Relaxed structures: ScHf6N8

One point defect at a time was put into ScHf6N8: N vacancy (5-fold site); B interstitial. The perfect cell has 60 atoms. Its lattice was held, and the atoms relaxed.

ScHf6N8 (Fm-3m), relaxed in r2SCAN:
{"group": "Fm-3m", "cell": {"a": 8.97}, "sites": [["Hf", "24d", 0, 0.25, 0.25], ["N", "8c", 0.25, 0.25, 0.25], ["N", "24e", 0, 0, 0.2425], ["Sc", "4a", 0, 0, 0]]}

ScHf6N8 (Fm-3m), relaxed in PBEsol:
{"group": "Fm-3m", "cell": {"a": 8.923}, "sites": [["Hf", "24d", 0, 0.25, 0.25], ["N", "8c", 0.25, 0.25, 0.25], ["N", "24e", 0, 0, 0.243], ["Sc", "4a", 0, 0, 0]]}

ScHf6N8 (Fm-3m), relaxed in r2SCAN+SOC:
{"group": "Fm-3m", "cell": {"a": 8.965}, "sites": [["Hf", "24d", 0, 0.25, 0.25], ["N", "8c", 0.25, 0.25, 0.25], ["N", "24e", 0, 0, 0.2426], ["Sc", "4a", 0, 0, 0]]}

A neutral N vacancy (5-fold site) in ScHf6N8 (Fm-3m), 60-atom cell, relaxed in r2SCAN:
{"group": "P4mm", "cell": {"a": 8.97, "c": 8.97}, "sites": [["Hf", "4d", 0.2497, 0.2497, 0.9994], ["Hf", "4d", 0.2504, 0.2504, 0.5008], ["Hf", "4e", 0, 0.2458, 0.7487], ["Hf", "4e", 0, 0.2497, 0.25], ["Hf", "4f", 0.2363, 0.5, 0.7517], ["Hf", "4f", 0.2498, 0.5, 0.2493], ["N", "1a", 0, 0, 0.2428], ["N", "1a", 0, 0, 0.7564], ["N", "1b", 0.5, 0.5, 0.2399], ["N", "2c", 0, 0.5, 0.2574], ["N", "2c", 0, 0.5, 0.7444], ["N", "4d", 0.2504, 0.2504, 0.25], ["N", "4d", 0.2511, 0.2511, 0.75], ["N", "4e", 0, 0.2419, 0.9997], ["N", "4e", 0, 0.2573, 0.4995], ["N", "4f", 0.2423, 0.5, 0.5028], ["N", "4f", 0.2575, 0.5, 0.9995], ["Sc", "1a", 0, 0, 0.0014], ["Sc", "1b", 0.5, 0.5, 0.9997], ["Sc", "2c", 0, 0.5, 0.4971]]}

A neutral N vacancy (5-fold site) in ScHf6N8 (Fm-3m), 60-atom cell, relaxed in PBEsol:
{"group": "P4mm", "cell": {"a": 8.923, "c": 8.923}, "sites": [["Hf", "4d", 0.2498, 0.2498, 0.9995], ["Hf", "4d", 0.2502, 0.2502, 0.5007], ["Hf", "4e", 0, 0.2459, 0.7488], ["Hf", "4e", 0, 0.2499, 0.2498], ["Hf", "4f", 0.2366, 0.5, 0.7513], ["Hf", "4f", 0.2498, 0.5, 0.2496], ["N", "1a", 0, 0, 0.2431], ["N", "1a", 0, 0, 0.7558], ["N", "1b", 0.5, 0.5, 0.2404], ["N", "2c", 0, 0.5, 0.2568], ["N", "2c", 0, 0.5, 0.7449], ["N", "4d", 0.2503, 0.2503, 0.25], ["N", "4d", 0.2512, 0.2512, 0.75], ["N", "4e", 0, 0.2424, 0.9997], ["N", "4e", 0, 0.2568, 0.4995], ["N", "4f", 0.2428, 0.5, 0.5028], ["N", "4f", 0.2572, 0.5, 0.9994], ["Sc", "1a", 0, 0, 0.0013], ["Sc", "1b", 0.5, 0.5, 0.0006], ["Sc", "2c", 0, 0.5, 0.4971]]}

A neutral B interstitial in ScHf6N8 (Fm-3m), 60-atom cell, relaxed in r2SCAN:
{"group": "R3m", "cell": {"a": 12.685, "c": 15.536}, "sites": [["B", "3a", 0, 0, 0.4325], ["Hf", "9b", 0.0829, 0.1658, 0.1631], ["Hf", "9b", 0.0836, 0.1671, 0.6688], ["Hf", "9b", 0.1672, 0.0836, 0.8342], ["Hf", "9b", 0.1768, 0.0884, 0.3218], ["Hf", "18c", 0.0824, 0.4125, 0.1695], ["Hf", "18c", 0.0852, 0.4172, 0.6672], ["N", "3a", 0, 0, 0.2466], ["N", "3a", 0, 0, 0.751], ["N", "9b", 0.0023, 0.5011, 0.25], ["N", "9b", 0.069, 0.138, 0.4205], ["N", "9b", 0.0809, 0.1618, 0.919], ["N", "9b", 0.1613, 0.0807, 0.0801], ["N", "9b", 0.1675, 0.3349, 0.0823], ["N", "9b", 0.1746, 0.0873, 0.5886], ["N", "18c", 0.0057, 0.2536, 0.2517], ["N", "18c", 0.0848, 0.4103, 0.4149], ["Sc", "3a", 0, 0, 0.9981], ["Sc", "9b", 0.0005, 0.5002, 0.0014]]}

A neutral B interstitial in ScHf6N8 (Fm-3m), 60-atom cell, relaxed in PBEsol:
{"group": "R3m", "cell": {"a": 12.619, "c": 15.456}, "sites": [["B", "3a", 0, 0, 0.4331], ["Hf", "9b", 0.083, 0.1659, 0.1634], ["Hf", "9b", 0.0836, 0.1671, 0.6687], ["Hf", "9b", 0.1672, 0.0836, 0.8341], ["Hf", "9b", 0.1761, 0.088, 0.3224], ["Hf", "18c", 0.0825, 0.413, 0.1692], ["Hf", "18c", 0.085, 0.4171, 0.6671], ["N", "3a", 0, 0, 0.2469], ["N", "3a", 0, 0, 0.751], ["N", "9b", 0.0021, 0.501, 0.2501], ["N", "9b", 0.0694, 0.1388, 0.4211], ["N", "9b", 0.0811, 0.1622, 0.9188], ["N", "9b", 0.1617, 0.0808, 0.0802], ["N", "9b", 0.1675, 0.3349, 0.0823], ["N", "9b", 0.1742, 0.0871, 0.5882], ["N", "18c", 0.0053, 0.2535, 0.2515], ["N", "18c", 0.0848, 0.4107, 0.4149], ["Sc", "3a", 0, 0, 0.9983], ["Sc", "9b", 0.0007, 0.5003, 0.0013]]}

A neutral B interstitial in ScHf6N8 (Fm-3m), 60-atom cell, relaxed in r2SCAN+SOC:
{"group": "R3m", "cell": {"a": 12.679, "c": 15.529}, "sites": [["B", "3a", 0, 0, 0.4325], ["Hf", "9b", 0.0829, 0.1657, 0.163], ["Hf", "9b", 0.0836, 0.1671, 0.6689], ["Hf", "9b", 0.1671, 0.0836, 0.8342], ["Hf", "9b", 0.1769, 0.0885, 0.3218], ["Hf", "18c", 0.0823, 0.4125, 0.1695], ["Hf", "18c", 0.0853, 0.4173, 0.6672], ["N", "3a", 0, 0, 0.2468], ["N", "3a", 0, 0, 0.751], ["N", "9b", 0.0024, 0.5012, 0.25], ["N", "9b", 0.069, 0.138, 0.4204], ["N", "9b", 0.0809, 0.1619, 0.9189], ["N", "9b", 0.1613, 0.0807, 0.0801], ["N", "9b", 0.1676, 0.3351, 0.0823], ["N", "9b", 0.1747, 0.0873, 0.5886], ["N", "18c", 0.0056, 0.2535, 0.2517], ["N", "18c", 0.0847, 0.4103, 0.4149], ["Sc", "3a", 0, 0, 0.998], ["Sc", "9b", 0.0005, 0.5003, 0.0014]]}
